Magnetic moments of La2Ni12P7 (P-3)

The starting structure is that of Ho2Rh12P7 (P-3), with Rh replaced by Ni, and Ho replaced by La.

Method
VASP relaxed the atoms and the lattice in PBE, with PBE PAW potentials (P, Ni_pv, La), a 520 eV cutoff, Gaussian smearing of 0.1 eV and 4×4×7 k-points along the computed cell's own vectors. The spins are collinear and spin–orbit coupling is left out, so no moment has an orbital part. An atom's moment is the part within a sphere round it, so the atoms' moments needn't add up to the cell's.

Computing times, on virtual CPUs of a shared Intel Xeon server
Method | k-points | Work | Runs | Total CPU time
PBE (VASP) | 4×4×7 | 1 cell of 21 atoms, relaxed | 4 | 11 h
A total includes any relaxation, mostly from another method's geometry, and further runs for band edges, spin states, other properties or references, whose cells and meshes can differ.

The PBE formation energy is against the pure elements, each relaxed by the same method, and has no fitted corrections. In a test on known compounds, such values lay typically 0.05 eV per atom from measured enthalpies, and over 0.18 in one case of ten. It doesn't show whether the crystal is stable against other compounds.

Structure
The crystal is trigonal (P-3). Its 21-atom cell in extended XYZ format, in Å:
21
Lattice="9.1365 0 0 -4.5683 7.9125 0 0 0 3.7884" pbc="T T T"
P 0 0 1.894
P 2.291 2.349 2.842
P 5.957 0.809 2.842
P 5.457 4.754 2.842
P 2.278 5.564 0.946
P -1.389 7.103 0.946
P -0.889 3.158 0.946
Ni 3.682 0.444 2.838
Ni 6.91 2.967 2.838
Ni 3.112 4.501 2.838
Ni 0.886 7.468 0.95
Ni -2.342 4.946 0.95
Ni 1.456 3.411 0.95
Ni 0.09 1.985 2.88
Ni 2.804 6.998 2.88
Ni -2.894 6.842 2.88
Ni 4.478 5.927 0.908
Ni 1.764 0.915 0.908
Ni 7.462 1.07 0.908
La 0 5.275 2.844
La 4.568 2.637 0.944

Spin moments in μB, in the same order of atoms:
PBE: 0.00 0.00 0.00 0.00 0.00 0.00 0.00 0.00 0.00 0.00 0.00 0.00 0.00 0.00 0.00 0.00 0.00 0.00 0.00 0.00 0.00

Results
Property | Method and value
Net spin moment of the 21-atom cell | PBE gives 0.00 μB
Formation energy | PBE gives −0.739 eV/atom
Volume | PBE gives 13.04 Å³ per atom

In PBE the state given has no atom with a moment of 0.1 μB or more, and no gap or one of under 0.1 eV. Its spins started with sizes of 1.5 μB on Ni. The crystal was first relaxed from a start with parallel spins, and two other patterns of signs were then tried at that geometry. Both ended with much the same moments as the first. An order that wasn't tried may lie lower. The relaxation kept the symmetry of the atoms and their starting spins. Any distortions of under 0.02 Å were then averaged out.